Relaxed structures: Co2C

Films of Co2C with (100) faces were cut to different thicknesses. Each has the bulk's composition, and bare surfaces. The in-plane lattice was held at the bulk's, and all atoms relaxed.

Co2C (Pnnm), relaxed in PBEsol (GPAW):
{"group": "Pnnm", "cell": {"a": 4.313, "b": 4.328, "c": 2.852}, "sites": [["C", "2a", 0, 0, 0], ["Co", "4g", 0.1461, 0.7552, 0.5]]}

The (100) surface of Co2C (Pnnm), 4.3 Å film, spin-polarized, relaxed in PBEsol (GPAW):
6
Lattice="2.852 0 0 0 4.3278 0 0 0 16.4175" pbc="T T F"
Co 1.426 1.102 6.737
C 0 0 7.116
Co 1.426 3.226 7.643
Co 0 1.062 8.774
C 1.426 2.164 9.302
Co 0 3.266 9.681

The (100) surface of Co2C (Pnnm), 6.5 Å film, spin-polarized, relaxed in PBEsol (GPAW):
9
Lattice="2.852 0 0 0 4.3278 0 0 0 18.5742" pbc="T T F"
Co 1.426 1.073 6.724
C 0 4.304 7.118
Co 1.426 3.213 7.68
Co 0 1.082 8.712
C 1.426 2.164 9.287
Co 0 3.246 9.863
Co 1.426 1.114 10.894
C 0 0.023 11.457
Co 1.426 3.255 11.85

The (100) surface of Co2C (Pnnm), 8.6 Å film, spin-polarized, relaxed in PBEsol (GPAW):
12
Lattice="2.852 0 0 0 4.3278 0 0 0 20.731" pbc="T T F"
Co 1.426 1.085 6.713
C 0 4.311 7.104
Co 1.426 3.234 7.685
Co 0 1.094 8.698
C 1.426 2.181 9.287
Co 0 3.241 9.907
Co 1.426 1.077 10.824
C 0 0.018 11.444
Co 1.426 3.258 12.033
Co 0 1.07 13.046
C 1.426 2.148 13.627
Co 0 3.249 14.018

The (100) surface of Co2C (Pnnm), 10.8 Å film, spin-polarized, relaxed in PBEsol (GPAW):
15
Lattice="2.852 0 0 0 4.3278 0 0 0 22.8877" pbc="T T F"
Co 1.426 1.077 6.716
C 0 4.3 7.103
Co 1.426 3.224 7.683
Co 0 1.08 8.698
C 1.426 2.171 9.284
Co 0 3.224 9.911
Co 1.426 1.067 10.82
C 0 0 11.444
Co 1.426 3.261 12.067
Co 0 1.104 12.977
C 1.426 2.156 13.604
Co 0 3.247 14.19
Co 1.426 1.104 15.205
C 0 0.027 15.785
Co 1.426 3.251 16.172
